Relaxed structures: MgHg2SSe2

In MgHg2SSe2, every Mg atom was replaced by Be, Zn or Pb. Each began in the structure of MgHg2SSe2, and the atoms and the lattice relaxed within its symmetry.

MgHg2SSe2 (Cmc21), relaxed in PBEsol (VASP):
{"group": "Cmc2_1", "cell": {"a": 12.679, "b": 7.308, "c": 6.92}, "sites": [["Hg", "8b", 0.1619, 0.3232, 0.5219], ["Mg", "4a", 0, 0.1534, 0], ["S", "4a", 0, 0.1509, 0.6465], ["Se", "8b", 0.1598, 0.3299, 0.1366]]}

MgHg2SSe2 (Cmc21), relaxed in mBEEF (VASP):
{"group": "Cmc2_1", "cell": {"a": 12.737, "b": 7.348, "c": 6.958}, "sites": [["Hg", "8b", 0.1625, 0.3251, 0.5204], ["Mg", "4a", 0, 0.152, 0.0015], ["S", "4a", 0, 0.1498, 0.6493], ["Se", "8b", 0.1595, 0.3287, 0.1359]]}

MgHg2SSe2 (Cmc21), relaxed in LDA (SIESTA):
{"group": "Cmc2_1", "cell": {"a": 12.604, "b": 7.265, "c": 6.831}, "sites": [["Hg", "8b", 0.1599, 0.3184, 0.5229], ["Mg", "4a", 0, 0.1596, 0.0006], ["S", "4a", 0, 0.1456, 0.646], ["Se", "8b", 0.1606, 0.3337, 0.1355]]}

BeHg2SSe2 (Cmc21), relaxed in r2SCAN (VASP):
{"group": "Cmc2_1", "cell": {"a": 12.263, "b": 7.015, "c": 6.536}, "sites": [["Be", "4a", 0, 0.1384, 0.0094], ["Hg", "8b", 0.1546, 0.3213, 0.5228], ["S", "4a", 0, 0.1179, 0.679], ["Se", "8b", 0.1457, 0.3079, 0.1147]]}

BeHg2SSe2 (Cmc21), relaxed in mBEEF (VASP):
{"group": "Cmc2_1", "cell": {"a": 12.22, "b": 7.009, "c": 6.546}, "sites": [["Be", "4a", 0, 0.1372, 0.0101], ["Hg", "8b", 0.156, 0.3237, 0.5209], ["S", "4a", 0, 0.1196, 0.6786], ["Se", "8b", 0.1457, 0.3078, 0.1164]]}

ZnHg2SSe2 (Cmc21), relaxed in PBEsol (VASP):
{"group": "Cmc2_1", "cell": {"a": 12.493, "b": 7.193, "c": 6.767}, "sites": [["Hg", "8b", 0.1589, 0.3234, 0.5215], ["S", "4a", 0, 0.1407, 0.6593], ["Se", "8b", 0.1547, 0.3215, 0.1283], ["Zn", "4a", 0, 0.1476, 0.0045]]}

ZnHg2SSe2 (Cmc21), relaxed in mBEEF (VASP):
{"group": "Cmc2_1", "cell": {"a": 12.623, "b": 7.266, "c": 6.81}, "sites": [["Hg", "8b", 0.1591, 0.3228, 0.5174], ["S", "4a", 0, 0.1428, 0.6606], ["Se", "8b", 0.1565, 0.3241, 0.1278], ["Zn", "4a", 0, 0.1497, 0.0123]]}

PbHg2SSe2 (Cmc21), relaxed in r2SCAN (VASP):
{"group": "Cmc2_1", "cell": {"a": 12.848, "b": 8.373, "c": 6.962}, "sites": [["Hg", "8b", 0.1647, 0.3303, 0.4871], ["Pb", "4a", 0, 0.1671, 0.968], ["S", "4a", 0, 0.1998, 0.3592], ["Se", "8b", 0.1784, 0.362, 0.8676]]}

PbHg2SSe2 (Cmc21), relaxed in mBEEF (VASP):
{"group": "Cmc2_1", "cell": {"a": 13.102, "b": 8.053, "c": 7.161}, "sites": [["Hg", "8b", 0.1648, 0.3366, 0.4841], ["Pb", "4a", 0, 0.1646, 0.985], ["S", "4a", 0, 0.1953, 0.3725], ["Se", "8b", 0.1795, 0.3523, 0.8554]]}

PbHg2SSe2 (Cmc21), relaxed in LDA (SIESTA):
{"group": "Cmc2_1", "cell": {"a": 12.785, "b": 8.281, "c": 6.668}, "sites": [["Hg", "8b", 0.1634, 0.3272, 0.4803], ["Pb", "4a", 0, 0.1682, 0.9597], ["S", "4a", 0, 0.1854, 0.3703], ["Se", "8b", 0.1796, 0.3654, 0.873]]}
